Relaxed structures: Mg2Pb3S5

In Mg2Pb3S5, one Mg atom in 6 was replaced by Na or Bi. All runs used one cell of 30 atoms, in which the atoms and the lattice relaxed.

Mg2Pb3S5 (C2/m), relaxed in r2SCAN (our DFT code):
{"group": "C2/m", "cell": {"a": 6.891, "b": 3.979, "c": 16.894, "beta": 97.83}, "sites": [["Mg", "4i", 0.1956, 0.5, 0.0865], ["Pb", "2d", 0, 0.5, 0.5], ["Pb", "4i", 0.0932, 0, 0.2815], ["S", "2a", 0, 0, 0], ["S", "4i", 0.11, 0.5, 0.8309], ["S", "4i", 0.2029, 0, 0.6093]]}

Mg2Pb3S5 (C2/m), relaxed in PBEsol (our DFT code):
{"group": "C2/m", "cell": {"a": 6.842, "b": 3.95, "c": 16.692, "beta": 97.87}, "sites": [["Mg", "4i", 0.1957, 0.5, 0.0869], ["Pb", "2d", 0, 0.5, 0.5], ["Pb", "4i", 0.0932, 0, 0.2819], ["S", "2a", 0, 0, 0], ["S", "4i", 0.1097, 0.5, 0.8304], ["S", "4i", 0.2028, 0, 0.6092]]}

Mg2Pb3S5 (C2/m), relaxed in BEEF-vdW (VASP):
{"group": "C2/m", "cell": {"a": 6.968, "b": 4.022, "c": 17.059, "beta": 97.84}, "sites": [["Mg", "4i", 0.195, 0.5, 0.0862], ["Pb", "2d", 0, 0.5, 0.5], ["Pb", "4i", 0.0926, 0, 0.2809], ["S", "2a", 0, 0, 0], ["S", "4i", 0.1107, 0.5, 0.8322], ["S", "4i", 0.2032, 0, 0.6097]]}

Mg2Pb3S5 (C2/m), relaxed in r2SCAN+rVV10 (our DFT code):
{"group": "C2/m", "cell": {"a": 6.858, "b": 3.96, "c": 16.832, "beta": 97.82}, "sites": [["Mg", "4i", 0.1956, 0.5, 0.0866], ["Pb", "2d", 0, 0.5, 0.5], ["Pb", "4i", 0.0933, 0, 0.2816], ["S", "2a", 0, 0, 0], ["S", "4i", 0.1099, 0.5, 0.8309], ["S", "4i", 0.2029, 0, 0.6093]]}

Na substituting for Mg in Mg2Pb3S5 (C2/m), 1 in 6, relaxed in r2SCAN (our DFT code):
30
Lattice="-5.979 -3.452 -0.0026 5.9754 -3.4457 0.0013 1.9984 1.1538 16.7835" pbc="T T T"
Mg -3.986 -2.3 1.38
Na 0 -2.298 1.419
Mg 3.985 -2.297 1.382
S -0.003 -4.743 2.93
S 3.857 -4.525 2.931
S 2.119 -1.075 2.926
Pb -1.971 -3.436 4.659
Pb 1.975 -3.431 4.661
Pb 0.006 -0.022 4.661
S 1.989 -5.745 6.566
S 3.985 -2.299 6.567
S -0.001 -2.299 6.738
Pb 0.001 -4.605 8.377
Pb 3.978 -4.59 8.379
Pb 2.001 -1.143 8.364
S 1.979 -3.451 10.248
S -1.963 -3.432 10.248
S -0.009 -0.009 10.248
Pb 1.99 -5.745 12.076
Pb -0.004 -2.301 12.052
Pb 3.986 -2.297 12.077
S 0.003 -4.596 13.877
S 3.987 -4.593 13.878
S 1.999 -1.145 13.997
Mg -2 -3.453 15.362
Mg 1.995 -3.431 15.362
Mg 0.017 -0.005 15.362
S 1.996 -5.6 16.726
S -0.119 -2.367 16.727
S 4.114 -2.365 16.727

Na substituting for Mg in Mg2Pb3S5 (C2/m), 1 in 6, relaxed in PBEsol (our DFT code):
30
Lattice="-5.9334 -3.4257 -0.0035 5.928 -3.4162 0.0018 1.9851 1.1461 16.593" pbc="T T T"
Mg 1.973 -5.698 1.384
Na -0.001 -2.28 1.414
Mg 3.954 -2.278 1.385
S -0.005 -4.7 2.9
S 3.83 -4.49 2.902
S 2.097 -1.069 2.896
Pb -1.95 -3.405 4.625
Pb 1.953 -3.398 4.627
Pb 0.008 -0.028 4.627
S 1.971 -5.699 6.49
S 3.952 -2.279 6.491
S -0.002 -2.281 6.626
Pb 0 -4.568 8.283
Pb 3.946 -4.552 8.285
Pb 1.985 -1.133 8.281
S -1.958 -3.41 10.12
S 1.971 -3.42 10.121
S -0.002 -0.002 10.121
Pb 1.974 -5.696 11.93
Pb -0.004 -2.282 11.92
Pb 3.957 -2.278 11.932
S 0.005 -4.555 13.717
S -1.968 -1.138 13.717
S 1.983 -1.135 13.814
Mg -1.987 -3.427 15.184
Mg 1.981 -3.398 15.184
Mg 0.022 -0.005 15.184
S 1.982 -5.56 16.531
S -0.111 -2.344 16.534
S 4.078 -2.339 16.533

Na substituting for Mg in Mg2Pb3S5 (C2/m), 1 in 6, relaxed in BEEF-vdW (VASP):
30
Lattice="-6.063 -3.5005 -0.0064 6.0562 -3.4886 0.0032 2.0343 1.1745 16.9178" pbc="T T T"
Mg 2.013 -5.821 1.388
Na -0.002 -2.329 1.43
Mg 4.038 -2.327 1.391
S -0.003 -4.802 2.929
S 3.912 -4.583 2.932
S 2.148 -1.088 2.93
Pb -2 -3.483 4.683
Pb 2.005 -3.477 4.685
Pb 0.008 -0.017 4.685
S -4.038 -2.331 6.611
S 4.042 -2.324 6.618
S 0.002 -2.327 6.772
Pb 0.005 -4.661 8.433
Pb 4.038 -4.646 8.436
Pb 2.032 -1.155 8.42
S -1.99 -3.477 10.345
S 2.014 -3.493 10.349
S -0.001 -0.002 10.349
Pb 2.02 -5.816 12.17
Pb -0.002 -2.329 12.153
Pb 4.046 -2.324 12.174
S 0.007 -4.655 14.01
S 4.045 -4.648 14.014
S 2.031 -1.156 14.149
Mg -2.019 -3.494 15.485
Mg 2.025 -3.479 15.484
Mg 0.016 0.001 15.484
S 2.031 -5.656 16.862
S -0.127 -2.402 16.862
S 4.19 -2.394 16.865

Na substituting for Mg in Mg2Pb3S5 (C2/m), 1 in 6, relaxed in r2SCAN+rVV10 (our DFT code):
30
Lattice="-5.9453 -3.4325 -0.0025 5.9418 -3.4266 0.0012 1.9868 1.1471 16.7241" pbc="T T T"
Mg 1.979 -5.714 1.383
Na 0 -2.286 1.421
Mg 3.962 -2.285 1.384
S -0.003 -4.714 2.914
S 3.838 -4.501 2.916
S 2.104 -1.071 2.911
Pb -1.955 -3.415 4.646
Pb 1.959 -3.41 4.647
Pb 0.006 -0.027 4.647
S 1.977 -5.713 6.54
S 3.962 -2.286 6.541
S -0.001 -2.286 6.707
Pb 0.001 -4.582 8.347
Pb 3.954 -4.564 8.348
Pb 1.992 -1.135 8.337
S -1.954 -3.414 10.209
S 1.968 -3.43 10.209
S -0.007 -0.009 10.209
Pb 1.979 -5.713 12.031
Pb -0.004 -2.288 12.015
Pb 3.963 -2.285 12.032
S 0.003 -4.569 13.831
S -1.976 -1.141 13.831
S 1.986 -1.139 13.936
Mg -1.991 -3.435 15.311
Mg 1.984 -3.409 15.311
Mg 0.019 -0.006 15.311
S 1.984 -5.579 16.666
S -0.111 -2.35 16.668
S 4.082 -2.347 16.667

Bi substituting for Mg in Mg2Pb3S5 (C2/m), 1 in 6, relaxed in r2SCAN (our DFT code):
30
Lattice="-5.9368 -3.4276 -0.0035 5.9446 -3.4411 0.0018 1.9864 1.1468 17.2731" pbc="T T T"
Mg -3.963 -2.288 1.449
Bi -0.001 -2.291 1.539
Mg 3.958 -2.297 1.453
S -0.003 -4.683 2.886
S 3.872 -4.539 2.888
S 2.059 -1.102 2.892
Pb -1.967 -3.427 5
Pb 1.979 -3.435 4.999
Pb -0.001 -0.005 4.999
S -3.957 -2.289 6.699
S 3.96 -2.292 6.702
S 0.008 -2.287 6.785
Pb 0.011 -4.576 8.713
Pb -1.974 -1.139 8.713
Pb 1.983 -1.146 8.725
S -1.948 -3.416 10.551
S 1.986 -3.436 10.558
S 0.002 0.001 10.558
Pb -3.951 -2.281 12.405
Pb 0.009 -2.286 12.409
Pb 3.97 -2.291 12.409
S 0.026 -4.573 14.325
S 3.981 -4.569 14.326
S 2.001 -1.136 14.399
Mg -1.966 -3.426 15.685
Mg 1.997 -3.428 15.689
Mg 0.014 0.007 15.689
S 1.987 -5.619 17.176
S -0.094 -2.345 17.178
S 4.057 -2.347 17.178

Bi substituting for Mg in Mg2Pb3S5 (C2/m), 1 in 6, relaxed in PBEsol (our DFT code):
30
Lattice="-5.8907 -3.401 -0.0026 5.8986 -3.4146 0.0013 1.9691 1.1368 17.0537" pbc="T T T"
Mg -3.933 -2.271 1.441
Mg 3.927 -2.279 1.444
Bi -0.001 -2.274 1.516
S -0.003 -4.651 2.882
S 3.838 -4.502 2.884
S 2.046 -1.092 2.889
Pb -1.947 -3.398 4.931
Pb 1.959 -3.406 4.929
Pb -0.002 -0.011 4.929
S -3.928 -2.271 6.636
S 3.929 -2.275 6.639
S 0.007 -2.269 6.713
Pb 0.01 -4.546 8.587
Pb 3.936 -4.543 8.588
Pb 1.971 -1.135 8.596
S -1.938 -3.392 10.415
S 1.97 -3.407 10.42
S 0.003 0 10.42
Pb 1.977 -5.677 12.229
Pb 0.008 -2.269 12.236
Pb 3.939 -2.274 12.231
S 0.024 -4.538 14.143
S 3.95 -4.535 14.145
S 1.983 -1.128 14.196
Mg -1.956 -3.403 15.471
Mg 1.979 -3.397 15.475
Mg 0.016 0.003 15.475
S 1.97 -5.584 16.967
S -0.09 -2.325 16.972
S 4.017 -2.327 16.968

Bi substituting for Mg in Mg2Pb3S5 (C2/m), 1 in 6, relaxed in BEEF-vdW (VASP):
30
Lattice="-6.0093 -3.4695 -0.0035 6.0165 -3.4819 0.0017 2.0105 1.1608 17.4368" pbc="T T T"
Mg -4.008 -2.314 1.455
Bi 0.001 -2.318 1.541
Mg 4.009 -2.322 1.458
S -0.001 -4.741 2.896
S 3.918 -4.591 2.898
S 2.087 -1.114 2.902
Pb -1.988 -3.466 5.038
Pb 2.005 -3.474 5.037
Pb 0.002 -0.004 5.037
S -4.004 -2.316 6.761
S 0.009 -2.313 6.837
S 4.01 -2.318 6.764
Pb 0.011 -4.631 8.795
Pb -1.997 -1.153 8.795
Pb 2.008 -1.159 8.804
S -1.975 -3.459 10.659
S 2.011 -3.478 10.665
S 6.018 -3.479 10.667
Pb -4.002 -2.31 12.531
Pb 0.008 -2.314 12.534
Pb 4.016 -2.319 12.534
S 0.023 -4.628 14.479
S 4.028 -4.625 14.481
S 2.022 -1.151 14.569
Mg -1.99 -3.468 15.836
Mg 2.016 -3.475 15.838
Mg 6.023 -3.476 15.84
S 2.009 -5.676 17.341
S -0.106 -2.38 17.344
S 4.114 -2.382 17.343

Bi substituting for Mg in Mg2Pb3S5 (C2/m), 1 in 6, relaxed in r2SCAN+rVV10 (our DFT code):
30
Lattice="-5.9055 -3.4095 -0.0033 5.9132 -3.423 0.0017 1.9755 1.1406 17.2139" pbc="T T T"
Mg -3.942 -2.276 1.446
Mg 3.937 -2.285 1.449
Bi 0 -2.279 1.533
S -0.003 -4.666 2.886
S 3.845 -4.511 2.887
S 2.055 -1.093 2.892
Pb -1.952 -3.406 4.977
Pb 1.964 -3.415 4.976
Pb -0.002 -0.01 4.976
S -3.937 -2.277 6.679
S 3.939 -2.28 6.682
S 0.007 -2.275 6.776
Pb 0.011 -4.555 8.675
Pb 3.947 -4.555 8.677
Pb 1.976 -1.138 8.687
S -1.938 -3.398 10.516
S 1.974 -3.416 10.521
S 0.002 -0.001 10.521
Pb -3.93 -2.269 12.356
Pb 0.01 -2.273 12.363
Pb 3.949 -2.278 12.359
S 0.025 -4.55 14.28
S 3.959 -4.545 14.282
S 1.99 -1.13 14.347
Mg -1.957 -3.409 15.627
Mg 1.986 -3.408 15.631
Mg 0.015 0.005 15.631
S 1.976 -5.592 17.122
S -0.091 -2.331 17.124
S 4.032 -2.334 17.123
